Relaxed structures: HfTa2Nb3C6

Biaxial strain was applied to HfTa2Nb3C6 in the (100) plane. Positive strain is tensile. Indices refer to the conventional cell of the ordered crystal (Cm). On the hexagonal axes of the simpler crystal in which Nb and Hf aren't told apart, (100) is of the type {0001}. The atoms and the rest of the lattice relaxed, so that the only stress is the imposed one.

HfTa2Nb3C6 (Cm), -3% biaxial strain in the (100) plane, relaxed in PBEsol (VASP):
{"group": "Cm", "cell": {"a": 16.685, "b": 3.065, "c": 5.311, "beta": 108.51}, "sites": [["C", "2a", 0.0814, 0.5, 0.2451], ["C", "2a", 0.0822, 0, 0.7516], ["C", "2a", 0.2519, 0, 0.2494], ["C", "2a", 0.2527, 0.5, 0.7554], ["C", "2a", 0.4158, 0, 0.7483], ["C", "2a", 0.4162, 0.5, 0.2501], ["Hf", "2a", 0.1666, 0, 0.4999], ["Nb", "2a", 0.166, 0.5, 0.9999], ["Nb", "2a", 0.4991, 0.5, 0.9982], ["Nb", "2a", 0.4998, 0, 0.4994], ["Ta", "2a", 0.334, 0.5, 0.5006], ["Ta", "2a", 0.3344, 0, 0.0019]]}

HfTa2Nb3C6 (Cm), -1.5% biaxial strain in the (100) plane, relaxed in PBEsol (VASP):
{"group": "Cm", "cell": {"a": 16.552, "b": 3.112, "c": 5.393, "beta": 108.98}, "sites": [["C", "2a", 0.0814, 0.5, 0.2452], ["C", "2a", 0.0822, 0, 0.7517], ["C", "2a", 0.2519, 0, 0.2494], ["C", "2a", 0.2527, 0.5, 0.7554], ["C", "2a", 0.4157, 0, 0.7483], ["C", "2a", 0.4161, 0.5, 0.25], ["Hf", "2a", 0.1666, 0, 0.4999], ["Nb", "2a", 0.1659, 0.5, 0.9998], ["Nb", "2a", 0.499, 0.5, 0.998], ["Nb", "2a", 0.4997, 0, 0.4993], ["Ta", "2a", 0.3342, 0.5, 0.5008], ["Ta", "2a", 0.3345, 0, 0.0022]]}

HfTa2Nb3C6 (Cm), +1.5% biaxial strain in the (100) plane, relaxed in PBEsol (VASP):
{"group": "Cm", "cell": {"a": 16.299, "b": 3.207, "c": 5.558, "beta": 109.9}, "sites": [["C", "2a", 0.0817, 0.5, 0.2453], ["C", "2a", 0.0823, 0, 0.7519], ["C", "2a", 0.252, 0, 0.2493], ["C", "2a", 0.2527, 0.5, 0.7556], ["C", "2a", 0.4156, 0, 0.7482], ["C", "2a", 0.4159, 0.5, 0.2499], ["Hf", "2a", 0.1666, 0, 0.4998], ["Nb", "2a", 0.1655, 0.5, 0.9998], ["Nb", "2a", 0.4988, 0.5, 0.9977], ["Nb", "2a", 0.4995, 0, 0.4989], ["Ta", "2a", 0.3347, 0, 0.0028], ["Ta", "2a", 0.3348, 0.5, 0.5008]]}

HfTa2Nb3C6 (Cm), +3% biaxial strain in the (100) plane, relaxed in PBEsol (VASP):
{"group": "Cm", "cell": {"a": 16.183, "b": 3.254, "c": 5.64, "beta": 110.38}, "sites": [["C", "2a", 0.0818, 0.5, 0.2453], ["C", "2a", 0.0824, 0, 0.7522], ["C", "2a", 0.252, 0, 0.2492], ["C", "2a", 0.2527, 0.5, 0.7557], ["C", "2a", 0.4155, 0, 0.748], ["C", "2a", 0.4157, 0.5, 0.2498], ["Hf", "2a", 0.1666, 0, 0.4997], ["Nb", "2a", 0.1652, 0.5, 0.9996], ["Nb", "2a", 0.4986, 0.5, 0.9975], ["Nb", "2a", 0.4994, 0, 0.4988], ["Ta", "2a", 0.3348, 0, 0.0033], ["Ta", "2a", 0.3353, 0.5, 0.5009]]}

HfTa2Nb3C6 (Cm), +3% biaxial strain in the (100) plane, other dimensions held, relaxed in PBEsol (VASP):
{"group": "Cm", "cell": {"a": 16.479, "b": 3.254, "c": 5.64, "beta": 109.97}, "sites": [["C", "2a", 0.0817, 0.5, 0.2453], ["C", "2a", 0.0823, 0, 0.752], ["C", "2a", 0.2522, 0, 0.2495], ["C", "2a", 0.2529, 0.5, 0.7559], ["C", "2a", 0.4154, 0, 0.7479], ["C", "2a", 0.4156, 0.5, 0.2497], ["Hf", "2a", 0.1667, 0, 0.4998], ["Nb", "2a", 0.1651, 0.5, 0.9997], ["Nb", "2a", 0.4986, 0.5, 0.9975], ["Nb", "2a", 0.4995, 0, 0.4986], ["Ta", "2a", 0.3346, 0, 0.0033], ["Ta", "2a", 0.3353, 0.5, 0.5009]]}
